Relaxed structures: Ag2Cu3NiSn2

Biaxial strain was applied to Ag2Cu3NiSn2 in the (100) plane. Positive strain is tensile. Indices refer to the conventional cell of the ordered crystal (Pm). The atoms and the rest of the lattice relaxed, so that the only stress is the imposed one.

Ag2Cu3NiSn2 (Pm), relaxed in PBE (VASP):
{"group": "Pm", "cell": {"a": 4.857, "b": 4.466, "c": 5.884, "beta": 90.02}, "sites": [["Ag", "1a", 0.8422, 0, 0.7342], ["Ag", "1b", 0.6927, 0.5, 0.9989], ["Cu", "1a", 0.3164, 0, 0.4955], ["Cu", "1a", 0.8448, 0, 0.2643], ["Cu", "1b", 0.1838, 0.5, 0.7348], ["Ni", "1b", 0.1587, 0.5, 0.2711], ["Sn", "1a", 0.3075, 0, 0.0233], ["Sn", "1b", 0.6539, 0.5, 0.4779]]}

Ag2Cu3NiSn2 (Pm), -3% biaxial strain in the (100) plane, relaxed in PBE (VASP):
{"group": "Pm", "cell": {"a": 5.113, "b": 4.332, "c": 5.706, "beta": 91.65}, "sites": [["Ag", "1a", 0.8508, 0, 0.7292], ["Ag", "1b", 0.6985, 0.5, 0.9937], ["Cu", "1a", 0.3064, 0, 0.5078], ["Cu", "1a", 0.859, 0, 0.2557], ["Cu", "1b", 0.1843, 0.5, 0.7427], ["Ni", "1b", 0.152, 0.5, 0.2714], ["Sn", "1a", 0.3146, 0, 0.0258], ["Sn", "1b", 0.6344, 0.5, 0.4738]]}

Ag2Cu3NiSn2 (Pm), -1.5% biaxial strain in the (100) plane, relaxed in PBE (VASP):
{"group": "Pm", "cell": {"a": 4.969, "b": 4.399, "c": 5.794, "beta": 90.55}, "sites": [["Ag", "1a", 0.846, 0, 0.7323], ["Ag", "1b", 0.6948, 0.5, 0.9968], ["Cu", "1a", 0.313, 0, 0.501], ["Cu", "1a", 0.8513, 0, 0.2604], ["Cu", "1b", 0.1847, 0.5, 0.7386], ["Ni", "1b", 0.1545, 0.5, 0.2713], ["Sn", "1a", 0.3104, 0, 0.0234], ["Sn", "1b", 0.6453, 0.5, 0.4763]]}

Ag2Cu3NiSn2 (Pm), +1.5% biaxial strain in the (100) plane, relaxed in PBE (VASP):
{"group": "Pm", "cell": {"a": 4.766, "b": 4.533, "c": 5.97, "beta": 90.13}, "sites": [["Ag", "1a", 0.8384, 0, 0.2648], ["Ag", "1b", 0.6926, 0.5, 0.9997], ["Cu", "1a", 0.3178, 0, 0.5098], ["Cu", "1a", 0.8389, 0, 0.7329], ["Cu", "1b", 0.1836, 0.5, 0.2677], ["Ni", "1b", 0.1627, 0.5, 0.7284], ["Sn", "1a", 0.3051, 0, 0.9757], ["Sn", "1b", 0.6609, 0.5, 0.5209]]}

Ag2Cu3NiSn2 (Pm), +3% biaxial strain in the (100) plane, relaxed in PBE (VASP):
{"group": "Pm", "cell": {"a": 4.656, "b": 4.6, "c": 6.059, "beta": 90.17}, "sites": [["Ag", "1a", 0.8305, 0, 0.2642], ["Ag", "1b", 0.6946, 0.5, 0.9984], ["Cu", "1a", 0.3156, 0, 0.5145], ["Cu", "1a", 0.8298, 0, 0.7303], ["Cu", "1b", 0.1864, 0.5, 0.269], ["Ni", "1b", 0.1715, 0.5, 0.7294], ["Sn", "1a", 0.2999, 0, 0.9749], ["Sn", "1b", 0.6717, 0.5, 0.5193]]}

Ag2Cu3NiSn2 (Pm), +3% biaxial strain in the (100) plane, other dimensions held, relaxed in PBE (VASP):
{"group": "Pm", "cell": {"a": 4.858, "b": 4.6, "c": 6.059, "beta": 90.03}, "sites": [["Ag", "1a", 0.8415, 0, 0.7346], ["Ag", "1b", 0.6949, 0.5, 0.9996], ["Cu", "1a", 0.317, 0, 0.4893], ["Cu", "1a", 0.8436, 0, 0.2696], ["Cu", "1b", 0.1817, 0.5, 0.7269], ["Ni", "1b", 0.1588, 0.5, 0.2766], ["Sn", "1a", 0.3052, 0, 0.0261], ["Sn", "1b", 0.6574, 0.5, 0.4773]]}
